Monoclinic BiPTe2S from first principles

BiPTe2S was derived from Bi2Te2S (R-3m) by replacing 50% of the Bi by Sb in an ordered pattern, then replacing Sb by P.

How was it computed?
r2SCAN+D3(BJ): meta-GGA DFT (our DFT code), gave the structure
HSE06+D3(BJ): hybrid DFT (our DFT code), relaxed for itself
rVV10: plane-wave DFT (our DFT code), relaxed for itself

Computing times, on virtual CPUs of a shared AMD EPYC server
Method | k-points | One run
r2SCAN+D3(BJ) (our DFT code) | 6×4×3 | 77 s on 1 CPU
rVV10 (our DFT code) | 6×4×3 | 58 s on 1 CPU
revTPSS (VASP) | 6×4×3 | not given
MS1 (VASP) | 6×4×3 | not given
HSE03 (our DFT code) | 4×2×2 | 83 s on 1 CPU
HSE06+D3(BJ) (our DFT code) | 4×2×2 | 86 s on 1 CPU
One run is the wall time to compute the 10-atom cell from scratch, at fixed geometry with those k-points, plus any analysis of its bands, orbitals and charges, which differs between methods. Semilocal runs correct the energies, forces and stresses of HSE06+D3(BJ) (our DFT code) for a coarse k-mesh, and a single run's time leaves them out.

A machine-learned potential finds that this structure, once disturbed, distorts and gains at least 31 meV per atom. Spin-orbit coupling is left out of the properties listed below, though the crystal holds Bi and Te. The formation energy's elemental references include orthorhombic P and the S8 molecule. HSE06+D3(BJ) (our DFT code): In tests on layered crystals, this functional made a layer's own lattice about 1% too small, and put the layers about 3% too close. The HSE06+D3(BJ) k-mesh is coarse, which can put its gap about 0.05 eV off.

What does the calculation predict?
Property | Method and value
Band gap (eV) | r2SCAN+D3(BJ) gives 0.24, HSE06+D3(BJ) gives 0.23, rVV10 gives 0.00
Formation energy (eV/atom) | r2SCAN+D3(BJ) gives −0.062, HSE06+D3(BJ) gives −0.059, rVV10 gives −0.071
Volume per atom (Å³) | r2SCAN+D3(BJ) gives 28.23, HSE06+D3(BJ) gives 26.09, rVV10 gives 29.21
Bulk modulus (GPa) | rVV10 gives 35

The r2SCAN+D3(BJ) gap is so narrow that the bands may be crossed or inverted.

What is known of its stability?
At 0 K, r2SCAN+D3(BJ) finds it unstable, with imaginary vibration at the zone centre (down to 46i cm⁻¹).

Where are the atoms?
The crystal is monoclinic, P2/m (No. 10), with a = 7.142 Å, b = 4.008 Å, c = 10.166 Å, β = 104.0°. Its sites are S 1a (0, 0, 0), 1e (1/2, 1/2, 0); Te 2m (0.248, 0, 0.6547), 2n (0.302, 1/2, 0.3270); Bi 2n (0.125, 1/2, 0.8448); P 2m (0.409, 0, 0.1845).